Relaxed structures from a DFT study of interstitial Pt in Si (Fd-3m); neutral

They can include metastable forms, forms that only their symmetry keeps from distorting, and reference structures, such as a clean host or a free molecule. Many lattices were held, and may come from another functional.

A supercell with the defect (1 Pt and 64 Si atoms), relaxed in r2SCAN:
65
Lattice="0 0 10.8796 0 -10.8796 0 10.8796 0 0" pbc="T T T"
Si 0.649 -10.168 0.649
Si 6.118 -10.263 0.743
Si 3.425 -7.493 0.69
Si 0.744 -4.757 0.743
Si 6.089 -4.729 0.652
Si 8.854 -2.064 0.69
Si 3.388 -2.027 0.683
Si 8.8 -7.439 0.813
Si 7.421 -6.06 2.047
Si 4.747 -3.387 2.042
Si 2.014 -0.654 2.014
Si 4.769 -8.853 2.053
Si 10.196 -8.835 2.078
Si 2.076 -6.152 2.075
Si 10.213 -3.409 2.053
Si 7.512 -0.715 2.075
Si 3.388 -10.203 3.387
Si 8.854 -10.209 3.424
Si 0.69 -7.493 3.424
Si 6.112 -7.471 3.395
Si 3.417 -4.762 3.417
Si 8.832 -4.751 3.395
Si 6.122 -2.057 3.417
Si 0.683 -2.027 3.387
Si 7.475 -8.83 4.739
Si 10.191 -6.114 4.74
Si 2.042 -3.387 4.747
Si 4.747 -0.682 4.747
Si 2.053 -8.853 4.769
Si 4.777 -6.121 4.776
Si 7.481 -3.417 4.776
Si 10.213 -0.693 4.769
Si 0.744 -10.263 6.117
Si 6.089 -10.172 6.089
Si 3.396 -7.471 6.111
Si 8.849 -7.488 6.086
Si 6.15 -4.79 6.15
Si 0.653 -4.729 6.089
Si 3.417 -2.057 6.122
Si 8.832 -2.035 6.111
Si 10.245 -8.884 7.351
Si 2.047 -6.06 7.42
Si 7.421 -0.687 7.42
Si 4.74 -8.83 7.474
Si 7.516 -6.155 7.515
Si 4.777 -3.417 7.481
Si 10.191 -3.38 7.474
Si 2.076 -0.715 7.512
Si 8.8 -10.333 8.799
Si 6.087 -7.488 8.848
Si 0.814 -7.439 8.799
Si 3.396 -4.751 8.831
Si 8.849 -4.727 8.848
Si 6.112 -2.035 8.831
Si 3.425 -10.209 8.853
Si 0.69 -2.064 8.853
Pt 9.525 -8.164 9.524
Si 7.352 -8.884 10.244
Si 2.078 -8.835 10.195
Si 4.74 -6.114 10.19
Si 10.245 -5.991 10.244
Si 2.053 -3.409 10.212
Si 7.475 -3.38 10.19
Si 4.769 -0.693 10.212
Si 10.196 -0.718 10.195

A supercell with the defect (1 Pt and 216 Si atoms), relaxed in r2SCAN:
217
Lattice="0 0 16.3194 0 -16.3194 0 16.3194 0 0" pbc="T T T"
Si 11.537 -15.695 0.735
Si 0.655 -15.615 0.655
Si 6.125 -15.644 0.684
Si 3.424 -12.923 0.689
Si 8.838 -12.924 0.683
Si 0.735 -10.177 0.735
Si 6.121 -10.199 0.678
Si 11.535 -10.175 0.662
Si 3.41 -7.473 0.682
Si 8.831 -7.471 0.679
Si 14.283 -7.478 0.683
Si 0.684 -4.765 0.684
Si 6.115 -4.755 0.681
Si 11.559 -4.761 0.678
Si 14.283 -2.064 0.689
Si 3.394 -2.035 0.681
Si 8.833 -2.05 0.682
Si 14.24 -12.88 0.815
Si 4.771 -14.283 2.05
Si 7.478 -11.561 2.041
Si 4.763 -8.84 2.042
Si 10.187 -8.827 2.041
Si 2.043 -6.121 2.044
Si 7.474 -6.114 2.042
Si 12.921 -6.119 2.041
Si 4.754 -3.394 2.04
Si 10.2 -3.403 2.042
Si 15.643 -3.411 2.05
Si 2.022 -0.662 2.023
Si 7.481 -0.683 2.044
Si 10.19 -14.284 2.054
Si 15.637 -14.277 2.082
Si 2.065 -11.577 2.065
Si 12.864 -11.504 2.063
Si 15.644 -8.83 2.054
Si 12.937 -0.705 2.065
Si 3.394 -15.641 3.394
Si 8.833 -15.642 3.409
Si 14.283 -15.649 3.423
Si 0.69 -12.923 3.423
Si 6.125 -12.92 3.406
Si 11.546 -12.915 3.409
Si 3.412 -10.199 3.412
Si 8.837 -10.198 3.399
Si 14.275 -10.186 3.409
Si 0.683 -7.473 3.409
Si 6.12 -7.479 3.401
Si 11.558 -7.477 3.399
Si 3.401 -4.758 3.4
Si 8.839 -4.76 3.401
Si 14.28 -4.765 3.406
Si 11.559 -2.052 3.412
Si 0.681 -2.035 3.394
Si 6.118 -2.041 3.4
Si 2.049 -14.283 4.772
Si 7.477 -14.28 4.766
Si 12.916 -14.275 4.762
Si 4.769 -11.56 4.769
Si 10.19 -11.557 4.767
Si 15.635 -11.556 4.762
Si 2.041 -8.84 4.763
Si 7.479 -8.838 4.761
Si 12.917 -8.83 4.767
Si 4.759 -6.118 4.76
Si 10.198 -6.119 4.761
Si 15.64 -6.117 4.766
Si 2.04 -3.394 4.755
Si 7.478 -3.4 4.76
Si 12.92 -3.409 4.769
Si 4.754 -0.68 4.755
Si 10.2 -0.681 4.763
Si 15.643 -0.689 4.772
Si 0.684 -15.644 6.125
Si 6.115 -15.641 6.115
Si 11.559 -15.638 6.121
Si 3.406 -12.92 6.125
Si 8.834 -12.919 6.122
Si 14.279 -12.919 6.121
Si 0.679 -10.199 6.121
Si 6.126 -10.198 6.125
Si 11.556 -10.196 6.118
Si 3.402 -7.479 6.12
Si 8.84 -7.48 6.121
Si 14.279 -7.474 6.122
Si 0.682 -4.755 6.115
Si 6.12 -4.76 6.12
Si 11.558 -4.766 6.125
Si 3.401 -2.041 6.117
Si 8.839 -2.042 6.12
Si 14.28 -2.046 6.125
Si 4.765 -14.28 7.478
Si 10.193 -14.279 7.475
Si 15.64 -14.28 7.478
Si 2.04 -11.561 7.479
Si 7.484 -11.558 7.485
Si 12.915 -11.555 7.475
Si 4.761 -8.838 7.48
Si 10.199 -8.839 7.482
Si 15.639 -8.833 7.475
Si 2.041 -6.114 7.474
Si 7.479 -6.119 7.48
Si 12.918 -6.124 7.485
Si 4.759 -3.4 7.479
Si 10.198 -3.401 7.48
Si 15.64 -3.405 7.478
Si 2.043 -0.683 7.482
Si 7.474 -0.681 7.474
Si 12.921 -0.68 7.479
Si 3.41 -15.642 8.833
Si 8.831 -15.639 8.83
Si 14.283 -15.643 8.837
Si 0.683 -12.924 8.837
Si 6.122 -12.919 8.834
Si 11.55 -12.916 8.828
Si 3.399 -10.198 8.836
Si 8.845 -10.2 8.845
Si 14.276 -10.19 8.828
Si 0.68 -7.471 8.83
Si 6.121 -7.48 8.84
Si 11.56 -7.485 8.845
Si 3.402 -4.76 8.838
Si 8.84 -4.761 8.84
Si 14.279 -4.762 8.834
Si 0.683 -2.05 8.833
Si 6.12 -2.042 8.838
Si 11.558 -2.04 8.836
Si 2.053 -14.284 10.191
Si 7.474 -14.279 10.194
Si 12.91 -14.276 10.176
Si 4.766 -11.557 10.19
Si 10.205 -11.558 10.206
Si 15.635 -11.55 10.176
Si 2.04 -8.827 10.188
Si 7.482 -8.839 10.199
Si 12.918 -8.845 10.206
Si 4.761 -6.119 10.198
Si 10.199 -6.122 10.199
Si 15.639 -6.115 10.194
Si 2.041 -3.403 10.201
Si 7.479 -3.401 10.198
Si 12.917 -3.406 10.19
Si 4.763 -0.681 10.201
Si 10.187 -0.68 10.188
Si 15.644 -0.693 10.191
Si 0.735 -15.695 11.536
Si 11.535 -15.622 11.534
Si 3.409 -12.915 11.546
Si 8.828 -12.916 11.55
Si 14.282 -12.922 11.518
Si 0.662 -10.175 11.534
Si 14.276 -7.468 11.55
Si 14.275 -2.049 11.546
Si 6.121 -15.638 11.559
Si 6.118 -10.196 11.556
Si 11.577 -10.217 11.577
Si 3.399 -7.477 11.558
Si 8.845 -7.485 11.559
Si 0.679 -4.761 11.559
Si 6.126 -4.766 11.558
Si 11.556 -4.759 11.556
Si 3.412 -2.052 11.559
Si 8.837 -2.04 11.558
Si 15.679 -14.319 12.785
Si 4.762 -14.275 12.917
Si 10.176 -14.276 12.91
Si 7.474 -11.555 12.916
Si 12.944 -11.584 12.945
Si 2.063 -11.504 12.865
Si 4.766 -8.83 12.917
Si 10.205 -8.845 12.919
Si 15.635 -8.816 12.91
Si 2.04 -6.119 12.921
Si 7.484 -6.124 12.918
Si 12.915 -6.114 12.916
Si 4.769 -3.409 12.92
Si 10.19 -3.406 12.917
Si 15.635 -3.402 12.917
Si 2.065 -0.705 12.938
Si 7.478 -0.68 12.921
Si 12.864 -0.703 12.865
Si 14.24 -15.775 14.24
Si 0.815 -12.88 14.24
Si 3.424 -15.649 14.283
Si 8.838 -15.643 14.283
Si 6.122 -12.919 14.278
Si 11.518 -12.922 14.281
Si 3.409 -10.186 14.275
Si 8.828 -10.19 14.275
Si 14.282 -10.158 14.281
Si 0.683 -7.478 14.283
Si 6.122 -7.474 14.278
Si 11.55 -7.468 14.275
Si 3.406 -4.765 14.28
Si 8.834 -4.762 14.278
Si 14.279 -4.762 14.278
Si 0.69 -2.064 14.283
Si 6.125 -2.046 14.28
Si 11.546 -2.049 14.275
Pt 14.959 -13.599 14.959
Si 2.081 -14.277 15.638
Si 7.478 -14.28 15.641
Si 4.762 -11.556 15.636
Si 10.176 -11.55 15.636
Si 2.053 -8.83 15.644
Si 7.474 -8.833 15.639
Si 12.91 -8.816 15.636
Si 4.765 -6.117 15.641
Si 10.193 -6.115 15.639
Si 15.64 -6.118 15.641
Si 2.049 -3.411 15.644
Si 7.477 -3.405 15.641
Si 12.916 -3.402 15.636
Si 4.771 -0.689 15.644
Si 10.19 -0.693 15.644
Si 15.637 -0.721 15.638
Si 12.784 -14.319 15.679
Si 15.679 -11.424 15.679

A supercell with the defect (1 Pt and 64 Si atoms), relaxed in HSE06 with r2SCAN's correction to the forces for the k-mesh:
65
Lattice="0 0 10.8634 0 -10.8634 0 10.8634 0 0" pbc="T T T"
Si 0.651 -10.156 0.648
Si 3.421 -7.486 0.688
Si 6.084 -4.726 0.653
Si 8.844 -2.063 0.688
Si 3.386 -2.028 0.684
Si 6.106 -10.258 0.75
Si 8.795 -7.437 0.799
Si 0.753 -4.748 0.751
Si 7.416 -6.058 2.041
Si 4.742 -3.384 2.043
Si 2.011 -0.653 2.013
Si 4.762 -8.839 2.053
Si 10.181 -8.823 2.07
Si 2.077 -6.145 2.079
Si 10.197 -3.404 2.054
Si 7.503 -0.719 2.079
Si 3.386 -10.191 3.383
Si 8.844 -10.196 3.418
Si 0.69 -7.487 3.418
Si 6.107 -7.462 3.389
Si 3.418 -4.759 3.416
Si 8.82 -4.75 3.389
Si 6.116 -2.06 3.416
Si 0.686 -2.028 3.383
Si 7.464 -8.819 4.734
Si 10.177 -6.106 4.735
Si 2.04 -3.384 4.744
Si 4.742 -0.683 4.744
Si 2.052 -8.839 4.763
Si 4.773 -6.114 4.775
Si 7.472 -3.416 4.775
Si 10.197 -0.694 4.763
Si 0.756 -10.261 6.102
Si 6.083 -10.16 6.081
Si 3.392 -7.462 6.105
Si 8.843 -7.485 6.076
Si 6.148 -4.791 6.147
Si 0.654 -4.725 6.081
Si 3.418 -2.06 6.114
Si 8.82 -2.034 6.105
Si 10.242 -8.884 7.335
Si 2.04 -6.055 7.416
Si 7.413 -0.682 7.416
Si 4.732 -8.819 7.466
Si 7.511 -6.153 7.514
Si 4.773 -3.415 7.474
Si 10.177 -3.374 7.466
Si 2.077 -0.719 7.506
Si 8.791 -10.308 8.791
Si 3.419 -10.195 8.843
Si 6.077 -7.483 8.841
Si 0.804 -7.433 8.791
Si 3.391 -4.748 8.818
Si 8.841 -4.719 8.841
Si 0.689 -2.062 8.843
Si 6.106 -2.033 8.818
Pt 9.434 -8.074 9.424
Si 7.335 -8.878 10.241
Si 2.068 -8.821 10.183
Si 4.732 -6.105 10.179
Si 10.237 -5.976 10.242
Si 2.051 -3.403 10.199
Si 7.462 -3.374 10.179
Si 4.761 -0.693 10.199
Si 10.179 -0.71 10.183

A supercell with the defect (1 Pt and 64 Si atoms), relaxed in HSE06 with r2SCAN's correction to the forces for the k-mesh:
65
Lattice="0 0 10.8634 0 -10.8634 0 10.8634 0 0" pbc="T T T"
Si 0.642 -10.148 0.64
Si 6.076 -4.718 0.647
Si 6.107 -10.25 0.743
Si 3.418 -7.482 0.685
Si 0.745 -4.749 0.743
Si 8.84 -2.06 0.685
Si 3.38 -2.022 0.679
Si 8.782 -7.424 0.808
Si 4.759 -8.836 2.048
Si 7.403 -6.045 2.043
Si 4.735 -3.377 2.038
Si 10.194 -3.401 2.048
Si 2.004 -0.646 2.006
Si 10.174 -8.816 2.072
Si 2.071 -6.141 2.073
Si 7.499 -0.713 2.073
Si 3.38 -10.186 3.378
Si 8.84 -10.192 3.416
Si 0.687 -7.482 3.416
Si 6.101 -7.459 3.387
Si 3.412 -4.754 3.41
Si 8.817 -4.743 3.387
Si 6.112 -2.054 3.41
Si 0.681 -2.022 3.378
Si 7.461 -8.813 4.731
Si 10.171 -6.103 4.731
Si 2.036 -3.377 4.737
Si 4.735 -0.678 4.737
Si 2.046 -8.836 4.761
Si 4.768 -6.109 4.77
Si 7.467 -3.41 4.77
Si 10.194 -0.688 4.761
Si 0.745 -10.25 6.105
Si 6.076 -10.154 6.074
Si 3.389 -7.459 6.099
Si 8.837 -7.479 6.076
Si 6.143 -4.785 6.141
Si 0.649 -4.718 6.074
Si 3.412 -2.054 6.11
Si 8.817 -2.031 6.099
Si 10.229 -8.871 7.339
Si 2.041 -6.045 7.405
Si 7.403 -0.683 7.405
Si 4.729 -8.813 7.463
Si 7.505 -6.147 7.507
Si 4.768 -3.41 7.469
Si 10.171 -3.371 7.463
Si 2.071 -0.713 7.501
Si 8.782 -10.316 8.78
Si 3.418 -10.192 8.838
Si 6.078 -7.479 8.835
Si 0.81 -7.424 8.78
Si 3.389 -4.743 8.815
Si 8.837 -4.72 8.835
Si 0.687 -2.06 8.838
Si 6.101 -2.031 8.815
Pt 9.505 -8.148 9.505
Si 7.337 -8.871 10.231
Si 2.07 -8.816 10.176
Si 4.729 -6.103 10.173
Si 10.229 -5.979 10.231
Si 2.046 -3.401 10.196
Si 7.461 -3.371 10.173
Si 4.759 -0.688 10.196
Si 10.174 -0.712 10.176

A supercell with the defect (1 Pt and 64 Si atoms), relaxed in PBEsol with r2SCAN's correction to the forces for the k-mesh:
65
Lattice="0 0 10.8716 0 -10.8716 0 10.8716 0 0" pbc="T T T"
Si 0.659 -10.171 0.652
Si 3.417 -7.493 0.686
Si 6.094 -4.735 0.655
Si 8.852 -2.058 0.687
Si 3.393 -2.034 0.685
Si 6.102 -10.278 0.771
Si 8.821 -7.462 0.756
Si 0.766 -4.743 0.771
Si 7.44 -6.081 2.023
Si 4.751 -3.392 2.046
Si 2.018 -0.659 2.016
Si 4.762 -8.842 2.058
Si 10.192 -8.833 2.055
Si 2.088 -6.153 2.093
Si 10.201 -3.403 2.058
Si 7.512 -0.729 2.093
Si 3.39 -10.202 3.388
Si 8.856 -10.199 3.417
Si 0.687 -7.496 3.417
Si 6.118 -7.465 3.387
Si 3.431 -4.764 3.428
Si 8.824 -4.759 3.387
Si 6.123 -2.072 3.429
Si 0.69 -2.031 3.388
Si 7.469 -8.828 4.736
Si 10.188 -6.11 4.736
Si 2.045 -3.389 4.75
Si 4.748 -0.686 4.75
Si 2.054 -8.846 4.764
Si 4.789 -6.121 4.787
Si 7.48 -3.43 4.788
Si 10.205 -0.695 4.764
Si 0.774 -10.286 6.101
Si 6.091 -10.169 6.088
Si 3.392 -7.466 6.11
Si 8.858 -7.499 6.076
Si 0.657 -4.732 6.088
Si 3.427 -2.068 6.12
Si 8.825 -2.033 6.11
Si 6.166 -4.807 6.171
Si 10.264 -8.905 7.335
Si 2.032 -6.071 7.429
Si 7.43 -0.673 7.429
Si 4.733 -8.829 7.469
Si 7.535 -6.176 7.543
Si 4.783 -3.424 7.483
Si 10.188 -3.374 7.469
Si 2.089 -0.73 7.52
Si 8.801 -10.28 8.809
Si 0.767 -7.442 8.809
Si 3.388 -4.754 8.824
Si 6.113 -2.03 8.824
Si 3.418 -10.196 8.856
Si 6.072 -7.499 8.858
Si 8.858 -4.713 8.858
Si 0.684 -2.059 8.856
Pt 9.286 -7.929 9.274
Si 2.053 -8.824 10.191
Si 4.731 -6.106 10.19
Si 2.051 -3.404 10.208
Si 7.466 -3.372 10.19
Si 4.763 -0.692 10.208
Si 10.183 -0.694 10.191
Si 7.329 -8.903 10.259
Si 10.262 -5.971 10.259
